Relaxed structures: PbWO4

Films of PbWO4 with (001) faces were cut to different thicknesses. Each has the bulk's composition, and bare surfaces. The in-plane lattice was held at the bulk's, and all atoms relaxed.

The (001) surface of PbWO4 (I41/a), 12.2 Å film, relaxed in PBE (VASP):
24
Lattice="5.5445 0 0 0 5.5445 0 0 0 24.1819" pbc="T T F"
O 3.628 1.157 6.602
O 1.917 4.388 6.602
W 2.772 0 7.636
Pb 0 2.772 7.606
O 1.475 0.922 8.584
O 4.07 4.623 8.584
O 4.121 1.944 9.504
O 1.424 3.601 9.504
W 2.772 2.772 10.433
Pb 0 0 10.523
O 2.042 1.516 11.478
O 3.503 4.028 11.478
O 4.814 1.516 12.704
O 0.73 4.028 12.704
Pb 2.772 0 13.659
W 0 2.772 13.749
O 1.348 1.944 14.678
O 4.196 3.601 14.678
O 4.247 0.922 15.597
O 1.297 4.623 15.597
W 0 0 16.546
Pb 2.772 2.772 16.576
O 0.856 1.157 17.58
O 4.689 4.388 17.58
